Relaxed structures: Ca3Cu2

In Ca3Cu2, one Ca atom in 18 (6-fold site) was replaced by Na, Sc or Y. All runs used one cell of 30 atoms, in which the atoms and the lattice relaxed.

Ca3Cu2 (P4/mbm), relaxed in r2SCAN:
{"group": "P4/mbm", "cell": {"a": 7.743, "c": 4.363}, "sites": [["Ca", "2a", 0, 0, 0], ["Ca", "4h", 0.1676, 0.6676, 0.5], ["Cu", "4g", 0.1114, 0.3886, 0]]}

Ca3Cu2 (P4/mbm), relaxed in PBEsol:
{"group": "P4/mbm", "cell": {"a": 7.656, "c": 4.28}, "sites": [["Ca", "2a", 0, 0, 0], ["Ca", "4h", 0.1674, 0.6674, 0.5], ["Cu", "4g", 0.1133, 0.3867, 0]]}

Ca3Cu2 (P4/mbm), relaxed in HSE06:
{"group": "P4/mbm", "cell": {"a": 7.888, "c": 4.414}, "sites": [["Ca", "2a", 0, 0, 0], ["Ca", "4h", 0.1669, 0.6669, 0.5], ["Cu", "4g", 0.1135, 0.3865, 0]]}

Ca3Cu2 (P4/mbm), relaxed in HISS:
{"group": "P4/mbm", "cell": {"a": 7.908, "c": 4.465}, "sites": [["Ca", "2a", 0, 0, 0], ["Ca", "4h", 0.1666, 0.6666, 0.5], ["Cu", "4g", 0.1132, 0.3868, 0]]}

Na substituting for Ca (6-fold site) in Ca3Cu2 (P4/mbm), 1 in 18, relaxed in r2SCAN:
{"group": "Amm2", "cell": {"a": 13.212, "b": 10.784, "c": 10.968}, "sites": [["Ca", "2a", 0, 0, 0.3388], ["Ca", "4c", 0.3311, 0, 0.331], ["Ca", "4c", 0.3355, 0, 0.6658], ["Ca", "4d", 0, 0.1668, 0.0015], ["Ca", "4e", 0.5, 0.2491, 0.2495], ["Ca", "8f", 0.1639, 0.2433, 0.7488], ["Ca", "8f", 0.3324, 0.1687, 0], ["Cu", "2b", 0.5, 0, 0.1101], ["Cu", "2b", 0.5, 0, 0.8879], ["Cu", "4c", 0.1653, 0, 0.1163], ["Cu", "4c", 0.1703, 0, 0.8952], ["Cu", "4e", 0.5, 0.1119, 0.4986], ["Cu", "8f", 0.1695, 0.113, 0.4962], ["Na", "2a", 0, 0, 0.6677]]}

Na substituting for Ca (6-fold site) in Ca3Cu2 (P4/mbm), 1 in 18, relaxed in PBEsol:
{"group": "Amm2", "cell": {"a": 12.963, "b": 10.674, "c": 10.843}, "sites": [["Ca", "2a", 0, 0, 0.3384], ["Ca", "4c", 0.3317, 0, 0.3313], ["Ca", "4c", 0.3351, 0, 0.6658], ["Ca", "4d", 0, 0.1669, 0.0013], ["Ca", "4e", 0.5, 0.2496, 0.2496], ["Ca", "8f", 0.164, 0.2442, 0.7488], ["Ca", "8f", 0.3326, 0.1686, 0.0001], ["Cu", "2b", 0.5, 0, 0.1122], ["Cu", "2b", 0.5, 0, 0.8864], ["Cu", "4c", 0.1653, 0, 0.1176], ["Cu", "4c", 0.1703, 0, 0.893], ["Cu", "4e", 0.5, 0.1138, 0.499], ["Cu", "8f", 0.1696, 0.1148, 0.4961], ["Na", "2a", 0, 0, 0.6681]]}

Na substituting for Ca (6-fold site) in Ca3Cu2 (P4/mbm), 1 in 18, relaxed in HSE06:
{"group": "Amm2", "cell": {"a": 13.375, "b": 10.984, "c": 11.166}, "sites": [["Ca", "2a", 0, 0, 0.3386], ["Ca", "4c", 0.3312, 0, 0.3315], ["Ca", "4c", 0.3358, 0, 0.6653], ["Ca", "4d", 0, 0.1662, 0.0015], ["Ca", "4e", 0.5, 0.2492, 0.2496], ["Ca", "8f", 0.1638, 0.2439, 0.7488], ["Ca", "8f", 0.3323, 0.168, 0.0002], ["Cu", "2b", 0.5, 0, 0.1127], ["Cu", "2b", 0.5, 0, 0.8858], ["Cu", "4c", 0.1652, 0, 0.1179], ["Cu", "4c", 0.1702, 0, 0.8923], ["Cu", "4e", 0.5, 0.1139, 0.4986], ["Cu", "8f", 0.1694, 0.1151, 0.4965], ["Na", "2a", 0, 0, 0.6675]]}

Na substituting for Ca (6-fold site) in Ca3Cu2 (P4/mbm), 1 in 18, relaxed in HISS:
{"group": "Amm2", "cell": {"a": 13.493, "b": 11.035, "c": 11.201}, "sites": [["Ca", "2a", 0, 0, 0.3387], ["Ca", "4c", 0.3312, 0, 0.3316], ["Ca", "4c", 0.3361, 0, 0.6652], ["Ca", "4d", 0, 0.166, 0.0015], ["Ca", "4e", 0.5, 0.249, 0.2497], ["Ca", "8f", 0.1638, 0.2437, 0.7488], ["Ca", "8f", 0.3322, 0.1678, 0.0002], ["Cu", "2b", 0.5, 0, 0.1123], ["Cu", "2b", 0.5, 0, 0.8863], ["Cu", "4c", 0.165, 0, 0.1176], ["Cu", "4c", 0.1702, 0, 0.8927], ["Cu", "4e", 0.5, 0.1135, 0.4986], ["Cu", "8f", 0.1696, 0.1146, 0.4964], ["Na", "2a", 0, 0, 0.6673]]}

Sc substituting for Ca (6-fold site) in Ca3Cu2 (P4/mbm), 1 in 18, relaxed in r2SCAN:
{"group": "Amm2", "cell": {"a": 12.846, "b": 11.024, "c": 10.869}, "sites": [["Ca", "2a", 0, 0, 0.3329], ["Ca", "4c", 0.3279, 0, 0.3335], ["Ca", "4c", 0.3307, 0, 0.6677], ["Ca", "4d", 0, 0.1677, 0.9993], ["Ca", "4e", 0.5, 0.249, 0.2501], ["Ca", "8f", 0.1615, 0.247, 0.7494], ["Ca", "8f", 0.3314, 0.1666, 0.9995], ["Cu", "2b", 0.5, 0, 0.1126], ["Cu", "2b", 0.5, 0, 0.8879], ["Cu", "4c", 0.156, 0, 0.8773], ["Cu", "4c", 0.1651, 0, 0.1063], ["Cu", "4e", 0.5, 0.1116, 0.4994], ["Cu", "8f", 0.1542, 0.1099, 0.5098], ["Sc", "2a", 0, 0, 0.6645]]}

Sc substituting for Ca (6-fold site) in Ca3Cu2 (P4/mbm), 1 in 18, relaxed in PBEsol:
{"group": "Amm2", "cell": {"a": 12.562, "b": 10.916, "c": 10.772}, "sites": [["Ca", "2a", 0, 0, 0.3329], ["Ca", "4c", 0.3282, 0, 0.3337], ["Ca", "4c", 0.3308, 0, 0.6678], ["Ca", "4d", 0, 0.1673, 0.9994], ["Ca", "4e", 0.5, 0.2491, 0.25], ["Ca", "8f", 0.1614, 0.2474, 0.7495], ["Ca", "8f", 0.3313, 0.1665, 0.9994], ["Cu", "2b", 0.5, 0, 0.1143], ["Cu", "2b", 0.5, 0, 0.8862], ["Cu", "4c", 0.1557, 0, 0.8757], ["Cu", "4c", 0.165, 0, 0.1085], ["Cu", "4e", 0.5, 0.1133, 0.4995], ["Cu", "8f", 0.1545, 0.1115, 0.5093], ["Sc", "2a", 0, 0, 0.6646]]}

Sc substituting for Ca (6-fold site) in Ca3Cu2 (P4/mbm), 1 in 18, relaxed in HSE06:
{"group": "Amm2", "cell": {"a": 12.958, "b": 11.219, "c": 11.094}, "sites": [["Ca", "2a", 0, 0, 0.3346], ["Ca", "4c", 0.3273, 0, 0.3342], ["Ca", "4c", 0.3303, 0, 0.6673], ["Ca", "4d", 0, 0.1668, 0.9993], ["Ca", "4e", 0.5, 0.2488, 0.2499], ["Ca", "8f", 0.1609, 0.2464, 0.749], ["Ca", "8f", 0.331, 0.166, 0.9992], ["Cu", "2b", 0.5, 0, 0.1146], ["Cu", "2b", 0.5, 0, 0.8854], ["Cu", "4c", 0.1546, 0, 0.8739], ["Cu", "4c", 0.165, 0, 0.1099], ["Cu", "4e", 0.5, 0.1142, 0.4993], ["Cu", "8f", 0.1538, 0.1114, 0.5102], ["Sc", "2a", 0, 0, 0.6644]]}

Sc substituting for Ca (6-fold site) in Ca3Cu2 (P4/mbm), 1 in 18, relaxed in HISS:
{"group": "Amm2", "cell": {"a": 13.08, "b": 11.239, "c": 11.138}, "sites": [["Ca", "2a", 0, 0, 0.3353], ["Ca", "4c", 0.3269, 0, 0.3345], ["Ca", "4c", 0.3299, 0, 0.667], ["Ca", "4d", 0, 0.1667, 0.9992], ["Ca", "4e", 0.5, 0.2488, 0.2497], ["Ca", "8f", 0.1607, 0.2463, 0.749], ["Ca", "8f", 0.3309, 0.1658, 0.999], ["Cu", "2b", 0.5, 0, 0.1143], ["Cu", "2b", 0.5, 0, 0.8856], ["Cu", "4c", 0.1543, 0, 0.8737], ["Cu", "4c", 0.165, 0, 0.1095], ["Cu", "4e", 0.5, 0.1137, 0.4992], ["Cu", "8f", 0.1534, 0.111, 0.5107], ["Sc", "2a", 0, 0, 0.6646]]}

Y substituting for Ca (6-fold site) in Ca3Cu2 (P4/mbm), 1 in 18, relaxed in r2SCAN:
{"group": "Amm2", "cell": {"a": 12.942, "b": 11.045, "c": 10.904}, "sites": [["Ca", "2a", 0, 0, 0.3308], ["Ca", "4c", 0.3316, 0, 0.3328], ["Ca", "4c", 0.3316, 0, 0.6685], ["Ca", "4d", 0, 0.1682, 0.9991], ["Ca", "4e", 0.5, 0.2497, 0.2505], ["Ca", "8f", 0.1647, 0.2499, 0.25], ["Ca", "8f", 0.3327, 0.1669, 0], ["Cu", "2b", 0.5, 0, 0.112], ["Cu", "2b", 0.5, 0, 0.8888], ["Cu", "4c", 0.1603, 0, 0.8818], ["Cu", "4c", 0.1661, 0, 0.1075], ["Cu", "4e", 0.5, 0.1113, 0.5001], ["Cu", "8f", 0.1609, 0.1104, 0.5054], ["Y", "2a", 0, 0, 0.6663]]}

Y substituting for Ca (6-fold site) in Ca3Cu2 (P4/mbm), 1 in 18, relaxed in PBEsol:
{"group": "Amm2", "cell": {"a": 12.663, "b": 10.925, "c": 10.804}, "sites": [["Ca", "2a", 0, 0, 0.3311], ["Ca", "4c", 0.3317, 0, 0.3329], ["Ca", "4c", 0.3319, 0, 0.6682], ["Ca", "4d", 0, 0.1679, 0.9993], ["Ca", "4e", 0.5, 0.2497, 0.2504], ["Ca", "8f", 0.1647, 0.25, 0.75], ["Ca", "8f", 0.3327, 0.1667, 0.9999], ["Cu", "2b", 0.5, 0, 0.114], ["Cu", "2b", 0.5, 0, 0.8868], ["Cu", "4c", 0.1603, 0, 0.8802], ["Cu", "4c", 0.1662, 0, 0.1099], ["Cu", "4e", 0.5, 0.1132, 0.4999], ["Cu", "8f", 0.161, 0.1123, 0.5051], ["Y", "2a", 0, 0, 0.6661]]}

Y substituting for Ca (6-fold site) in Ca3Cu2 (P4/mbm), 1 in 18, relaxed in HSE06:
{"group": "Amm2", "cell": {"a": 13.052, "b": 11.256, "c": 11.115}, "sites": [["Ca", "2a", 0, 0, 0.332], ["Ca", "4c", 0.3312, 0, 0.3334], ["Ca", "4c", 0.3313, 0, 0.668], ["Ca", "4d", 0, 0.1675, 0.999], ["Ca", "4e", 0.5, 0.2495, 0.2505], ["Ca", "8f", 0.1643, 0.2494, 0.7498], ["Ca", "8f", 0.3327, 0.1663, 0.9998], ["Cu", "2b", 0.5, 0, 0.1142], ["Cu", "2b", 0.5, 0, 0.8861], ["Cu", "4c", 0.1596, 0, 0.8791], ["Cu", "4c", 0.1663, 0, 0.1107], ["Cu", "4e", 0.5, 0.1141, 0.5], ["Cu", "8f", 0.1603, 0.1122, 0.5057], ["Y", "2a", 0, 0, 0.6654]]}

Y substituting for Ca (6-fold site) in Ca3Cu2 (P4/mbm), 1 in 18, relaxed in HISS:
{"group": "Amm2", "cell": {"a": 13.184, "b": 11.276, "c": 11.163}, "sites": [["Ca", "2a", 0, 0, 0.3324], ["Ca", "4c", 0.3308, 0, 0.6677], ["Ca", "4c", 0.331, 0, 0.3339], ["Ca", "4d", 0, 0.1672, 0.9989], ["Ca", "4e", 0.5, 0.2496, 0.2504], ["Ca", "8f", 0.1642, 0.2494, 0.7498], ["Ca", "8f", 0.3327, 0.166, 0.9997], ["Cu", "2b", 0.5, 0, 0.114], ["Cu", "2b", 0.5, 0, 0.8863], ["Cu", "4c", 0.1594, 0, 0.8789], ["Cu", "4c", 0.1664, 0, 0.1104], ["Cu", "4e", 0.5, 0.1136, 0.5], ["Cu", "8f", 0.16, 0.1118, 0.506], ["Y", "2a", 0, 0, 0.6652]]}
